Crystal record: Pt2ZnAl (P4/mmm)

Pt2ZnAl was modelled from Pt2PdAl (P4/mbm) by replacing Pd by Zn.

Method
r2SCAN: meta-GGA DFT (our DFT code), gave the structure
HSE06: hybrid DFT (our DFT code), relaxed for itself

Computing times, on virtual CPUs of a shared AMD EPYC server
Method | k-points | One run
r2SCAN (our DFT code) | 7×7×9 | 43 s on 1 CPU
mBEEF (VASP) | 7×7×9 | not given
r2SCAN+SOC (our DFT code) | 7×7×9 | 54 s on 1 CPU
HSE06 (our DFT code) | 6×6×7 | 33 s on 4 CPUs
One run is the wall time to compute the 8-atom cell from scratch, at fixed geometry with those k-points, plus any analysis of its bands, orbitals and charges, which differs between methods.

The resistivity is only the part that phonons cause in a perfect, ordered crystal, by the Boltzmann equation with harmonic phonons and no thermal expansion. In tests, half of 74 compounds measured 1.1 to 2 times r2SCAN's value, or 1.2 to 2.1 times PBEsol's, in part from their defects. A quarter measured more, carbides often several times as much, and a few about a third less than was computed. Spin-orbit coupling is left out, and can matter with Pt: in tests with Ta, W, Re, Ir and Pt, leaving it out put the resistivity 4 to 36% low. The mean over directions is the inverse of the mean conductivity, and is near a polycrystal's value. HSE06 tends to make a metal's bands too wide and its moments too large, so a GGA is often nearer to measurement.

Structure
data_Pt2ZnAl
_symmetry_space_group_name_H-M 'P4/mmm'
_symmetry_Int_Tables_number 123
_cell_length_a 3.999
_cell_length_b 3.999
_cell_length_c 3.558
_cell_angle_alpha 90
_cell_angle_beta 90
_cell_angle_gamma 90
loop_
_atom_site_label
_atom_site_fract_x
_atom_site_fract_y
_atom_site_fract_z
Al1 0.5 0.5 0.5
Zn1 0 0 0.5
Pt1 0 0.5 0

Properties
Property | Method and value
Formation energy (eV/atom) | r2SCAN gives −0.837, HSE06 gives −0.946
Volume per atom (Å³) | r2SCAN gives 14.22, HSE06 gives 14.26
Resistivity from phonons at 300 K (mean over directions), in μΩ cm | r2SCAN gives 5.63

It has no band gap in r2SCAN, and the states at the Fermi level are mainly Pt d and Al p. It has none in HSE06 either.

Stability
At 0 K, r2SCAN finds no imaginary vibration in a supercell of 144 atoms, though the machine-learned potential SevenNet-0 finds a vibration that is very soft or unstable.